Relaxed structures: Ti2CoPdGe2

In Ti2CoPdGe2, one Co atom in 6 (next to 4 Ge, 2 Pd and 6 Ti) was replaced by Cu or Ir. All runs used one cell of 36 atoms, in which the atoms and the lattice relaxed.

Ti2CoPdGe2 (Amm2), spin-polarized, relaxed in r2SCAN:
{"group": "Amm2", "cell": {"a": 7.44, "b": 11.072, "c": 6.416}, "sites": [["Co", "2a", 0, 0, 0.7572], ["Co", "4e", 0.5, 0.1235, 0.1261], ["Ge", "4c", 0.2557, 0, 0.002], ["Ge", "4d", 0, 0.1608, 0.5065], ["Ge", "4e", 0.5, 0.1724, 0.4933], ["Pd", "2b", 0.5, 0, 0.7435], ["Pd", "4d", 0, 0.128, 0.1247], ["Ti", "4c", 0.2561, 0, 0.4173], ["Ti", "8f", 0.2532, 0.2089, 0.7898]]}

Ti2CoPdGe2 (Amm2), spin-polarized, relaxed in PBEsol:
{"group": "Amm2", "cell": {"a": 7.404, "b": 10.943, "c": 6.349}, "sites": [["Co", "2a", 0, 0, 0.7576], ["Co", "4e", 0.5, 0.1216, 0.1314], ["Ge", "4c", 0.2556, 0, 0.9995], ["Ge", "4d", 0, 0.1566, 0.5081], ["Ge", "4e", 0.5, 0.1756, 0.4945], ["Pd", "2b", 0.5, 0, 0.7436], ["Pd", "4d", 0, 0.1284, 0.1221], ["Ti", "4c", 0.2617, 0, 0.4161], ["Ti", "8f", 0.2505, 0.2105, 0.7889]]}

Cu substituting for Co (next to 4 Ge, 2 Pd and 6 Ti) in Ti2CoPdGe2 (Amm2), 1 in 6, spin-polarized, relaxed in r2SCAN:
{"group": "Pmm2", "cell": {"a": 7.471, "b": 11.06, "c": 6.417}, "sites": [["Co", "1b", 0, 0.5, 0.2567], ["Co", "2h", 0.5, 0.1242, 0.1255], ["Co", "2h", 0.5, 0.3765, 0.6274], ["Cu", "1a", 0, 0, 0.7569], ["Ge", "2e", 0.2583, 0, 0.0039], ["Ge", "2f", 0.2556, 0.5, 0.5036], ["Ge", "2g", 0, 0.1608, 0.5063], ["Ge", "2g", 0, 0.3386, 0.0052], ["Ge", "2h", 0.5, 0.1731, 0.4925], ["Ge", "2h", 0.5, 0.3292, 0.9949], ["Pd", "1c", 0.5, 0, 0.7428], ["Pd", "1d", 0.5, 0.5, 0.2463], ["Pd", "2g", 0, 0.128, 0.1243], ["Pd", "2g", 0, 0.3718, 0.624], ["Ti", "2e", 0.2599, 0, 0.4136], ["Ti", "2f", 0.2545, 0.5, 0.919], ["Ti", "4i", 0.2525, 0.2913, 0.2887], ["Ti", "4i", 0.2574, 0.2111, 0.7906]]}

Cu substituting for Co (next to 4 Ge, 2 Pd and 6 Ti) in Ti2CoPdGe2 (Amm2), 1 in 6, spin-polarized, relaxed in PBEsol:
{"group": "Pmm2", "cell": {"a": 7.41, "b": 10.945, "c": 6.376}, "sites": [["Co", "1b", 0, 0.5, 0.2564], ["Co", "2h", 0.5, 0.1252, 0.1331], ["Co", "2h", 0.5, 0.3781, 0.6305], ["Cu", "1a", 0, 0, 0.7578], ["Ge", "2e", 0.2615, 0, 0.0084], ["Ge", "2f", 0.2554, 0.5, 0.4991], ["Ge", "2g", 0, 0.16, 0.5037], ["Ge", "2g", 0, 0.3423, 0.0077], ["Ge", "2h", 0.5, 0.175, 0.4943], ["Ge", "2h", 0.5, 0.3263, 0.9933], ["Pd", "1c", 0.5, 0, 0.7447], ["Pd", "1d", 0.5, 0.5, 0.2437], ["Pd", "2g", 0, 0.1276, 0.121], ["Pd", "2g", 0, 0.3718, 0.6233], ["Ti", "2e", 0.2608, 0, 0.4162], ["Ti", "2f", 0.2594, 0.5, 0.9152], ["Ti", "4i", 0.2519, 0.2903, 0.2872], ["Ti", "4i", 0.2539, 0.2111, 0.7893]]}

Ir substituting for Co (next to 4 Ge, 2 Pd and 6 Ti) in Ti2CoPdGe2 (Amm2), 1 in 6, spin-polarized, relaxed in r2SCAN:
{"group": "Pmm2", "cell": {"a": 7.431, "b": 11.129, "c": 6.44}, "sites": [["Co", "1b", 0, 0.5, 0.258], ["Co", "2h", 0.5, 0.1249, 0.1256], ["Co", "2h", 0.5, 0.376, 0.6239], ["Ge", "2e", 0.2573, 0, 0.0087], ["Ge", "2f", 0.2563, 0.5, 0.5018], ["Ge", "2g", 0, 0.167, 0.4999], ["Ge", "2g", 0, 0.3405, 0.0077], ["Ge", "2h", 0.5, 0.1714, 0.4951], ["Ge", "2h", 0.5, 0.3283, 0.9911], ["Ir", "1a", 0, 0, 0.745], ["Pd", "1c", 0.5, 0, 0.7466], ["Pd", "1d", 0.5, 0.5, 0.2423], ["Pd", "2g", 0, 0.1303, 0.1254], ["Pd", "2g", 0, 0.3741, 0.6271], ["Ti", "2e", 0.2545, 0, 0.4191], ["Ti", "2f", 0.2561, 0.5, 0.9165], ["Ti", "4i", 0.2516, 0.2087, 0.7916], ["Ti", "4i", 0.2559, 0.2916, 0.2895]]}

Ir substituting for Co (next to 4 Ge, 2 Pd and 6 Ti) in Ti2CoPdGe2 (Amm2), 1 in 6, spin-polarized, relaxed in PBEsol:
{"group": "Pmm2", "cell": {"a": 7.398, "b": 10.967, "c": 6.402}, "sites": [["Co", "1b", 0, 0.5, 0.2582], ["Co", "2h", 0.5, 0.1259, 0.1379], ["Co", "2h", 0.5, 0.3794, 0.6291], ["Ge", "2e", 0.2622, 0, 0.0157], ["Ge", "2f", 0.257, 0.5, 0.4946], ["Ge", "2g", 0, 0.1666, 0.496], ["Ge", "2g", 0, 0.3446, 0.01], ["Ge", "2h", 0.5, 0.1752, 0.4998], ["Ge", "2h", 0.5, 0.3244, 0.9883], ["Ir", "1a", 0, 0, 0.7502], ["Pd", "1c", 0.5, 0, 0.7487], ["Pd", "1d", 0.5, 0.5, 0.2367], ["Pd", "2g", 0, 0.1295, 0.1209], ["Pd", "2g", 0, 0.3748, 0.6263], ["Ti", "2e", 0.2586, 0, 0.4252], ["Ti", "2f", 0.2626, 0.5, 0.9106], ["Ti", "4i", 0.2478, 0.2089, 0.7895], ["Ti", "4i", 0.2569, 0.2895, 0.2849]]}
